Relaxed structures: Pd4Au3Sn

Films of Pd4Au3Sn with (100) faces were cut to different thicknesses. Each has the bulk's composition, and bare surfaces. Indices refer to the conventional cell of the ordered crystal (I4/mmm). On the tetragonal axes of the simpler crystal in which Sn and Au aren't told apart, (100) is of the type {110}. The in-plane lattice was held at the bulk's, and all atoms relaxed.

Pd4Au3Sn (I4/mmm), relaxed in PBEsol:
{"group": "I4/mmm", "cell": {"a": 4.178, "c": 14.71}, "sites": [["Au", "2a", 0, 0, 0], ["Au", "4e", 0, 0, 0.2489], ["Pd", "8g", 0, 0.5, 0.1235], ["Sn", "2b", 0, 0, 0.5]]}

The (100) surface of Pd4Au3Sn (I4/mmm), 4.2 Å film, relaxed in r2SCAN:
16
Lattice="14.7448 0 0 0 4.2272 0 0 0 15.0877" pbc="T T F"
Au 7.372 2.114 6.177
Sn 0 2.114 6.531
Pd 1.661 0 6.634
Pd 5.605 0 6.554
Pd 9.139 0 6.554
Pd 13.084 0 6.634
Au 3.687 2.114 6.56
Au 11.057 2.114 6.56
Au 3.685 0 8.528
Au 11.06 0 8.528
Pd 1.767 2.114 8.534
Pd 5.711 2.114 8.453
Pd 9.034 2.114 8.453
Pd 12.978 2.114 8.534
Sn 7.372 0 8.557
Au 0 0 8.91

The (100) surface of Pd4Au3Sn (I4/mmm), 4.2 Å film, relaxed in PBEsol:
16
Lattice="14.7101 0 0 0 4.1783 0 0 0 15.0877" pbc="T T F"
Au 7.355 2.089 6.253
Sn 0 2.089 6.528
Pd 1.696 0 6.633
Pd 5.574 0 6.572
Pd 9.136 0 6.572
Pd 13.014 0 6.633
Au 3.678 2.089 6.556
Au 11.032 2.089 6.556
Au 3.677 0 8.532
Au 11.033 0 8.532
Pd 1.781 2.089 8.515
Pd 5.659 2.089 8.455
Pd 9.051 2.089 8.455
Pd 12.929 2.089 8.515
Sn 7.355 0 8.559
Au 0 0 8.835

The (100) surface of Pd4Au3Sn (I4/mmm), 6.3 Å film, relaxed in r2SCAN:
24
Lattice="14.7448 0 0 0 4.2272 0 0 0 17.1753" pbc="T T F"
Au 7.372 2.114 6.325
Sn 0 2.114 6.433
Pd 1.742 0 6.503
Pd 13.002 0 6.503
Au 3.711 2.114 6.543
Au 11.034 2.114 6.543
Pd 5.581 0 6.614
Pd 9.164 0 6.614
Au 0 0 8.588
Au 3.638 0 8.588
Sn 7.372 0 8.588
Au 11.107 0 8.588
Pd 1.79 2.114 8.588
Pd 5.663 2.114 8.588
Pd 9.082 2.114 8.588
Pd 12.955 2.114 8.588
Pd 5.581 0 10.561
Pd 9.164 0 10.561
Au 3.711 2.114 10.633
Au 11.034 2.114 10.633
Pd 1.742 0 10.672
Pd 13.002 0 10.672
Sn 0 2.114 10.743
Au 7.372 2.114 10.851

The (100) surface of Pd4Au3Sn (I4/mmm), 6.3 Å film, relaxed in PBEsol:
24
Lattice="14.7101 0 0 0 4.1783 0 0 0 17.1753" pbc="T T F"
Sn 0 2.089 6.44
Au 7.355 2.089 6.384
Pd 1.755 0 6.534
Pd 12.956 0 6.534
Pd 5.551 0 6.634
Pd 9.16 0 6.634
Au 3.69 2.089 6.559
Au 11.02 2.089 6.559
Au 0 0 8.588
Au 3.632 0 8.588
Sn 7.355 0 8.588
Au 11.078 0 8.588
Pd 1.786 2.089 8.588
Pd 5.609 2.089 8.588
Pd 9.101 2.089 8.588
Pd 12.924 2.089 8.588
Pd 5.551 0 10.541
Pd 9.16 0 10.541
Pd 1.755 0 10.641
Pd 12.956 0 10.641
Au 3.69 2.089 10.616
Au 11.02 2.089 10.616
Sn 0 2.089 10.736
Au 7.355 2.089 10.791

The (100) surface of Pd4Au3Sn (I4/mmm), 8.4 Å film, relaxed in r2SCAN:
32
Lattice="14.7448 0 0 0 4.2272 0 0 0 19.263" pbc="T T F"
Au 7.372 2.114 6.329
Sn 0 2.114 6.427
Pd 1.708 0 6.51
Pd 13.037 0 6.51
Au 3.637 2.114 6.524
Au 11.107 2.114 6.524
Pd 5.539 0 6.592
Pd 9.205 0 6.592
Sn 7.372 0 8.513
Pd 5.568 2.114 8.528
Pd 9.177 2.114 8.528
Au 0 0 8.647
Au 3.623 0 8.579
Au 11.122 0 8.579
Pd 1.781 2.114 8.62
Pd 12.963 2.114 8.62
Pd 5.591 0 10.643
Pd 9.154 0 10.643
Au 7.372 2.114 10.616
Pd 1.805 0 10.735
Pd 12.94 0 10.735
Au 3.749 2.114 10.684
Au 10.996 2.114 10.684
Sn 0 2.114 10.75
Au 3.735 0 12.739
Au 11.01 0 12.739
Pd 1.833 2.114 12.671
Pd 12.912 2.114 12.671
Sn 7.372 0 12.836
Pd 5.665 2.114 12.753
Pd 9.08 2.114 12.753
Au 0 0 12.934

The (100) surface of Pd4Au3Sn (I4/mmm), 8.4 Å film, relaxed in PBEsol:
32
Lattice="14.7101 0 0 0 4.1783 0 0 0 19.263" pbc="T T F"
Au 7.355 2.089 6.386
Sn 0 2.089 6.455
Pd 1.726 0 6.557
Pd 5.512 0 6.617
Pd 9.199 0 6.617
Pd 12.984 0 6.557
Au 3.63 2.089 6.559
Au 11.08 2.089 6.559
Sn 7.355 0 8.517
Pd 5.541 2.089 8.546
Pd 9.169 2.089 8.546
Au 3.624 0 8.592
Au 11.087 0 8.592
Pd 1.784 2.089 8.629
Pd 12.926 2.089 8.629
Au 0 0 8.657
Pd 5.571 0 10.634
Pd 9.139 0 10.634
Au 7.355 2.089 10.606
Pd 1.814 0 10.717
Pd 12.896 0 10.717
Sn 0 2.089 10.746
Au 3.732 2.089 10.671
Au 10.979 2.089 10.671
Pd 1.844 2.089 12.646
Pd 12.867 2.089 12.646
Au 3.725 0 12.704
Au 10.985 0 12.704
Pd 5.629 2.089 12.706
Pd 9.081 2.089 12.706
Sn 7.355 0 12.808
Au 0 0 12.877

The (100) surface of Pd4Au3Sn (I4/mmm), 10.4 Å film, relaxed in r2SCAN:
40
Lattice="14.7448 0 0 0 4.2272 0 0 0 21.3506" pbc="T T F"
Au 7.372 2.114 6.291
Sn 0 2.114 6.422
Pd 1.732 0 6.494
Pd 13.012 0 6.494
Au 3.68 2.114 6.514
Au 11.065 2.114 6.514
Pd 5.569 0 6.57
Pd 9.176 0 6.57
Sn 7.372 0 8.515
Pd 5.61 2.114 8.537
Pd 9.135 2.114 8.537
Au 0 0 8.608
Au 3.663 0 8.569
Au 11.082 0 8.569
Pd 1.799 2.114 8.581
Pd 12.945 2.114 8.581
Pd 1.841 0 10.675
Pd 5.581 0 10.675
Pd 9.163 0 10.675
Pd 12.904 0 10.675
Sn 0 2.114 10.675
Au 3.737 2.114 10.675
Au 7.372 2.114 10.675
Au 11.008 2.114 10.675
Au 0 0 12.743
Au 3.663 0 12.781
Sn 7.372 0 12.835
Au 11.082 0 12.781
Pd 1.799 2.114 12.769
Pd 5.61 2.114 12.814
Pd 9.135 2.114 12.814
Pd 12.945 2.114 12.769
Pd 5.569 0 14.781
Pd 9.176 0 14.781
Au 3.68 2.114 14.836
Au 11.065 2.114 14.836
Pd 1.732 0 14.857
Pd 13.012 0 14.857
Sn 0 2.114 14.929
Au 7.372 2.114 15.06

The (100) surface of Pd4Au3Sn (I4/mmm), 10.4 Å film, relaxed in PBEsol:
40
Lattice="14.7101 0 0 0 4.1783 0 0 0 21.3506" pbc="T T F"
Au 7.355 2.089 6.372
Sn 0 2.089 6.454
Pd 1.752 0 6.553
Pd 5.541 0 6.613
Pd 9.169 0 6.613
Pd 12.958 0 6.553
Au 3.673 2.089 6.559
Au 11.037 2.089 6.559
Sn 7.355 0 8.54
Au 0 0 8.625
Au 3.658 0 8.597
Au 11.053 0 8.597
Pd 1.803 2.089 8.601
Pd 5.575 2.089 8.569
Pd 9.135 2.089 8.569
Pd 12.907 2.089 8.601
Pd 1.837 0 10.675
Pd 5.558 0 10.675
Pd 9.152 0 10.675
Pd 12.873 0 10.675
Sn 0 2.089 10.675
Au 3.718 2.089 10.675
Au 7.355 2.089 10.675
Au 10.992 2.089 10.675
Au 0 0 12.726
Pd 1.803 2.089 12.749
Pd 12.907 2.089 12.749
Au 3.658 0 12.754
Sn 7.355 0 12.811
Au 11.053 0 12.754
Pd 5.575 2.089 12.781
Pd 9.135 2.089 12.781
Pd 5.541 0 14.738
Pd 9.169 0 14.738
Pd 1.752 0 14.798
Pd 12.958 0 14.798
Au 3.673 2.089 14.791
Au 11.037 2.089 14.791
Sn 0 2.089 14.896
Au 7.355 2.089 14.978
